Relaxed structures: GaSe

In a sheet of GaSe, every Se atom was replaced by S or Te. Each began in the structure of GaSe, and the atoms and the in-plane lattice relaxed within its symmetry.

A sheet of GaS, held on the lattice of GaSe, relaxed in PBE (VASP):
4
Lattice="3.8137 0 0 -1.9068 3.3027 0 0 0 17.8169" pbc="T T F"
S 1.907 1.101 6.671
Ga 0 0 7.669
Ga 0 0 10.148
S 1.907 1.101 11.146
